Relaxed structures: Mo3Sn

In Mo3Sn, one Mo atom in 24 was replaced by Cr, Mn or Ta. All runs used one cell of 32 atoms, in which the atoms and the lattice relaxed.

Mo3Sn (Pm-3n), relaxed in vdW-DF3-opt1 (Quantum ESPRESSO):
{"group": "Pm-3n", "cell": {"a": 5.076}, "sites": [["Mo", "6d", 0, 0.25, 0.5], ["Sn", "2a", 0, 0, 0]]}

Cr substituting for Mo in Mo3Sn (Pm-3n), 1 in 24, relaxed in r2SCAN (our DFT code):
{"group": "I-4m2", "cell": {"a": 10.172, "c": 10.149}, "sites": [["Cr", "2d", 0, 0.5, 0.75], ["Mo", "2a", 0, 0, 0], ["Mo", "2b", 0, 0, 0.5], ["Mo", "2c", 0, 0.5, 0.25], ["Mo", "4e", 0, 0, 0.2494], ["Mo", "4f", 0, 0.5, 0.5041], ["Mo", "16j", 0.1246, 0.2493, 0.1239], ["Mo", "16j", 0.1249, 0.2498, 0.6244], ["Sn", "8i", 0, 0.251, 0.3745], ["Sn", "8i", 0, 0.2534, 0.8724]]}

Cr substituting for Mo in Mo3Sn (Pm-3n), 1 in 24, relaxed in PBEsol (our DFT code):
{"group": "I-4m2", "cell": {"a": 10.115, "c": 10.082}, "sites": [["Cr", "2d", 0, 0.5, 0.75], ["Mo", "2a", 0, 0, 0], ["Mo", "2b", 0, 0, 0.5], ["Mo", "2c", 0, 0.5, 0.25], ["Mo", "4e", 0, 0, 0.2494], ["Mo", "4f", 0, 0.5, 0.5042], ["Mo", "16j", 0.1247, 0.2494, 0.1239], ["Mo", "16j", 0.125, 0.2498, 0.6245], ["Sn", "8i", 0, 0.2509, 0.3745], ["Sn", "8i", 0, 0.2532, 0.8725]]}

Mn substituting for Mo in Mo3Sn (Pm-3n), 1 in 24, spin-polarized, relaxed in r2SCAN (our DFT code):
{"group": "I-4m2", "cell": {"a": 10.179, "c": 10.188}, "sites": [["Mn", "2a", 0, 0, 0], ["Mo", "2b", 0, 0, 0.5], ["Mo", "2c", 0, 0.5, 0.25], ["Mo", "2d", 0, 0.5, 0.75], ["Mo", "4e", 0, 0, 0.2533], ["Mo", "4f", 0, 0.5, 0.5005], ["Mo", "16j", 0.1249, 0.2506, 0.6263], ["Mo", "16j", 0.1255, 0.2509, 0.1265], ["Sn", "8i", 0, 0.246, 0.8776], ["Sn", "8i", 0, 0.2499, 0.3762]]}

Mn substituting for Mo in Mo3Sn (Pm-3n), 1 in 24, spin-polarized, relaxed in PBEsol (our DFT code):
{"group": "I-4m2", "cell": {"a": 10.112, "c": 10.1}, "sites": [["Mn", "2d", 0, 0.5, 0.75], ["Mo", "2a", 0, 0, 0], ["Mo", "2b", 0, 0, 0.5], ["Mo", "2c", 0, 0.5, 0.25], ["Mo", "4e", 0, 0, 0.2493], ["Mo", "4f", 0, 0.5, 0.5009], ["Mo", "16j", 0.1248, 0.2494, 0.1235], ["Mo", "16j", 0.1253, 0.2494, 0.6237], ["Sn", "8i", 0, 0.2505, 0.3739], ["Sn", "8i", 0, 0.2542, 0.8718]]}

Ta substituting for Mo in Mo3Sn (Pm-3n), 1 in 24, relaxed in r2SCAN (our DFT code):
{"group": "I-4m2", "cell": {"a": 10.197, "c": 10.208}, "sites": [["Mo", "2b", 0, 0, 0.5], ["Mo", "2c", 0, 0.5, 0.25], ["Mo", "2d", 0, 0.5, 0.75], ["Mo", "4e", 0, 0, 0.2526], ["Mo", "4f", 0, 0.5, 0.0006], ["Mo", "16j", 0.1252, 0.2496, 0.1245], ["Mo", "16j", 0.1254, 0.2495, 0.6243], ["Sn", "8i", 0, 0.2505, 0.3745], ["Sn", "8i", 0, 0.2513, 0.8735], ["Ta", "2a", 0, 0, 0]]}

Ta substituting for Mo in Mo3Sn (Pm-3n), 1 in 24, relaxed in PBEsol (our DFT code):
{"group": "I-4m2", "cell": {"a": 10.139, "c": 10.146}, "sites": [["Mo", "2b", 0, 0, 0.5], ["Mo", "2c", 0, 0.5, 0.25], ["Mo", "2d", 0, 0.5, 0.75], ["Mo", "4e", 0, 0, 0.2525], ["Mo", "4f", 0, 0.5, 0.0005], ["Mo", "16j", 0.1251, 0.2497, 0.1246], ["Mo", "16j", 0.1253, 0.2496, 0.6243], ["Sn", "8i", 0, 0.2505, 0.3745], ["Sn", "8i", 0, 0.2513, 0.8736], ["Ta", "2a", 0, 0, 0]]}

Ta substituting for Mo in Mo3Sn (Pm-3n), 1 in 24, relaxed in vdW-DF3-opt1 (Quantum ESPRESSO):
{"group": "I-4m2", "cell": {"a": 10.163, "c": 10.172}, "sites": [["Mo", "2b", 0, 0, 0.5], ["Mo", "2c", 0, 0.5, 0.25], ["Mo", "2d", 0, 0.5, 0.75], ["Mo", "4e", 0, 0, 0.2524], ["Mo", "4f", 0, 0.5, 0.0005], ["Mo", "16j", 0.1251, 0.2497, 0.1246], ["Mo", "16j", 0.1253, 0.2496, 0.6243], ["Sn", "8i", 0, 0.2504, 0.3745], ["Sn", "8i", 0, 0.2513, 0.8736], ["Ta", "2a", 0, 0, 0]]}
